Relaxed structures: Fe2Co3

Films of Fe2Co3 with (0001) faces were cut to different thicknesses. Each has the bulk's composition, and bare surfaces. Indices refer to the conventional cell of the ordered crystal (R-3m). On the cubic axes of the simpler crystal in which Fe and Co aren't told apart, (0001) is of the type {111}. The in-plane lattice was held at the bulk's, and all atoms relaxed.

Fe2Co3 (R-3m), spin-polarized, relaxed in PBEsol (VASP):
{"group": "R-3m", "cell": {"a": 3.938, "c": 12.098}, "sites": [["Co", "3a", 0, 0, 0], ["Co", "6c", 0, 0, 0.2036], ["Fe", "6c", 0, 0, 0.4013]]}

Fe2Co3 (R-3m), spin-polarized, relaxed in LDA (our DFT code):
{"group": "R-3m", "cell": {"a": 3.893, "c": 11.952}, "sites": [["Co", "3a", 0, 0, 0], ["Co", "6c", 0, 0, 0.2044], ["Fe", "6c", 0, 0, 0.4018]]}

The (0001) surface of Fe2Co3 (R-3m), 4.0 Å film, spin-polarized, relaxed in PBEsol (VASP):
5
Lattice="3.9376 0 0 -1.9688 3.4101 0 0 0 16.1426" pbc="T T F"
Co 0 0 6.596
Fe 0 2.273 7.298
Co 1.969 1.137 8.071
Fe 0 0 8.845
Co 0 2.273 9.547

The (0001) surface of Fe2Co3 (R-3m), 4.0 Å film, spin-polarized, relaxed in LDA (our DFT code):
5
Lattice="3.8936 0 0 -1.9468 3.3719 0 0 0 16.1426" pbc="T T F"
Co 0 0 6.632
Fe 0 2.248 7.298
Co 1.947 1.124 8.071
Fe 0 0 8.844
Co 0 2.248 9.51

The (0001) surface of Fe2Co3 (R-3m), 4.0 Å film, spin-polarized, relaxed in r2SCAN (our DFT code):
5
Lattice="3.9958 0 0 -1.9979 3.4605 0 0 0 16.1426" pbc="T T F"
Co 0 0 6.562
Fe 0 2.307 7.313
Co 1.998 1.153 8.071
Fe 0 0 8.83
Co 0 2.307 9.581

The (0001) surface of Fe2Co3 (R-3m), 8.1 Å film, spin-polarized, relaxed in PBEsol (VASP):
10
Lattice="3.9376 0 0 -1.9688 3.4101 0 0 0 20.1795" pbc="T T F"
Co 0 0 6.631
Fe 0 2.273 7.296
Co 1.969 1.137 8.021
Fe 0 0 8.88
Co 0 2.273 9.678
Co 1.969 1.137 10.502
Fe 0 0 11.299
Co 0 2.273 12.158
Fe 1.969 1.137 12.884
Co 0 0 13.549

The (0001) surface of Fe2Co3 (R-3m), 8.1 Å film, spin-polarized, relaxed in LDA (our DFT code):
10
Lattice="3.8936 0 0 -1.9468 3.3719 0 0 0 20.1795" pbc="T T F"
Co 0 0 6.683
Fe 0 2.248 7.324
Co 1.947 1.124 8.027
Fe 0 0 8.898
Co 0 2.248 9.696
Co 1.947 1.124 10.484
Fe 0 0 11.281
Co 0 2.248 12.153
Fe 1.947 1.124 12.855
Co 0 0 13.497

The (0001) surface of Fe2Co3 (R-3m), 8.1 Å film, spin-polarized, relaxed in r2SCAN (our DFT code):
10
Lattice="3.9958 0 0 -1.9979 3.4605 0 0 0 20.1795" pbc="T T F"
Co 0 0 6.526
Fe 0 2.307 7.28
Co 1.998 1.153 8.008
Fe 0 0 8.829
Co 0 2.307 9.679
Co 1.998 1.153 10.5
Fe 0 0 11.351
Co 0 2.307 12.172
Fe 1.998 1.153 12.9
Co 0 0 13.653

The (0001) surface of Fe2Co3 (R-3m), 12.1 Å film, spin-polarized, relaxed in PBEsol (VASP):
15
Lattice="3.9376 0 0 -1.9688 3.4101 0 0 0 24.2165" pbc="T T F"
Co 0 0 6.614
Fe 0 2.273 7.298
Co 1.969 1.137 8.028
Fe 0 0 8.878
Co 0 2.273 9.651
Co 1.969 1.137 10.535
Fe 0 0 11.284
Co 0 2.273 12.108
Fe 1.969 1.137 12.933
Co 0 0 13.682
Co 0 2.273 14.566
Fe 1.969 1.137 15.339
Co 0 0 16.189
Fe 0 2.273 16.919
Co 1.969 1.137 17.603

The (0001) surface of Fe2Co3 (R-3m), 12.1 Å film, spin-polarized, relaxed in LDA (our DFT code):
15
Lattice="3.8936 0 0 -1.9468 3.3719 0 0 0 24.2165" pbc="T T F"
Co 0 0 6.696
Fe 0 2.248 7.351
Co 1.947 1.124 8.074
Fe 0 0 8.928
Co 0 2.248 9.677
Co 1.947 1.124 10.56
Fe 0 0 11.29
Co 0 2.248 12.108
Fe 1.947 1.124 12.927
Co 0 0 13.657
Co 0 2.248 14.539
Fe 1.947 1.124 15.288
Co 0 0 16.143
Fe 0 2.248 16.865
Co 1.947 1.124 17.521

The (0001) surface of Fe2Co3 (R-3m), 12.1 Å film, spin-polarized, relaxed in r2SCAN (our DFT code):
15
Lattice="3.9958 0 0 -1.9979 3.4605 0 0 0 24.2165" pbc="T T F"
Co 0 0 6.511
Fe 0 2.307 7.264
Co 1.998 1.153 7.983
Fe 0 0 8.808
Co 0 2.307 9.645
Co 1.998 1.153 10.48
Fe 0 0 11.297
Co 0 2.307 12.108
Fe 1.998 1.153 12.919
Co 0 0 13.737
Co 0 2.307 14.571
Fe 1.998 1.153 15.408
Co 0 0 16.233
Fe 0 2.307 16.952
Co 1.998 1.153 17.705
